Relaxed structures: Au3Ag2In3

Films of Au3Ag2In3 were cut with (11-20) or (10-11) faces. Each has the bulk's composition, and bare surfaces. Indices refer to the conventional cell of the ordered crystal (P63/mcm). The in-plane lattice was held at the bulk's, and all atoms relaxed.

Au3Ag2In3 (P63/mcm), relaxed in PBEsol:
{"group": "P6_3/mcm", "cell": {"a": 8.016, "c": 5.7}, "sites": [["Ag", "4d", "1/3", "2/3", 0], ["Au", "6g", 0, 0.377, 0.25], ["In", "6g", 0, 0.2747, 0.75]]}

The (10-11) surface of Au3Ag2In3 (P63/mcm), 11.0 Å film, relaxed in r2SCAN:
40
Lattice="9.953 0.0052 0 -3.3015 7.3988 0 0 0 23.7947" pbc="T T F"
In 3.118 0.208 6.367
Au 2.358 2.795 7.026
Ag 5.135 2.262 7.253
In 6.63 4.943 7.3
Au 7.924 2.521 7.53
Ag 0.171 4.304 7.9
In 3.599 5.012 8.054
In 0.304 1.379 8.364
Au 1.495 6.703 8.42
Au -1.482 6.498 8.708
In 6.592 1.022 9.49
Ag 3.295 1.608 9.474
Au 5.288 3.607 9.838
Ag -1.715 3.899 10.109
Au 1.013 3.094 10.613
In 6.298 6.011 10.594
In 0.506 5.756 10.921
Au 8.832 1.163 11.04
Ag 1.738 0.488 11.553
Au 4.592 0.79 11.897
In 3.366 3.538 11.897
Ag 6.723 2.712 12.241
Au -1.819 5.282 12.754
In 3.625 7.148 12.873
In -0.433 3.007 13.201
Au 5.268 4.992 13.181
Ag 9.792 0.162 13.686
Au 2.031 2.153 13.957
Ag 4.849 2.301 14.321
In -0.218 6.855 14.304
Au 7.703 1.724 15.087
In 7.017 4.374 15.431
Au 2.259 7.044 15.374
In 2.113 4.349 15.74
Ag 4.93 6.427 15.895
Au -2.223 6.865 16.265
Ag 3.134 1.369 16.542
In 0.14 2.047 16.494
Au 4.592 3.792 16.768
In 6.01 1.498 17.428

The (10-11) surface of Au3Ag2In3 (P63/mcm), 11.0 Å film, relaxed in PBEsol:
40
Lattice="9.8356 0.0001 0 -3.2663 7.3199 0 0 0 23.7947" pbc="T T F"
In 3.015 0.165 6.4
Au 2.279 2.733 7.022
Ag 5.028 2.2 7.32
In 6.443 4.886 7.419
Au 7.772 2.502 7.608
Ag 0.128 4.238 7.921
In 3.44 4.857 8.265
In 0.254 1.33 8.356
Au 1.409 6.626 8.447
Au -1.499 6.407 8.78
In 6.512 0.925 9.524
Ag 3.215 1.581 9.463
Au 5.255 3.475 9.905
Ag -1.7 3.862 10.145
Au 1.01 3.082 10.55
In 6.158 5.916 10.645
Au 8.742 1.17 11.039
In 0.495 5.723 10.969
Ag 1.689 0.472 11.507
Au 4.5 0.864 11.897
In 3.296 3.56 11.897
Ag 6.669 2.694 12.288
Au -1.828 5.231 12.756
In 3.558 7.09 12.825
In -0.368 3.004 13.15
Au 5.179 4.943 13.245
Ag 9.676 0.16 13.65
Au 2.052 2.046 13.89
Ag 4.824 2.299 14.332
In -0.156 6.727 14.271
Au 7.647 1.711 15.014
Au 2.276 7.013 15.347
In 6.988 4.335 15.439
In 2.236 4.319 15.529
Ag 4.908 6.371 15.873
Au -2.171 6.843 16.186
In 0.208 2.104 16.376
Ag 3.152 1.364 16.474
Au 4.592 3.765 16.773
In 6.011 1.502 17.395
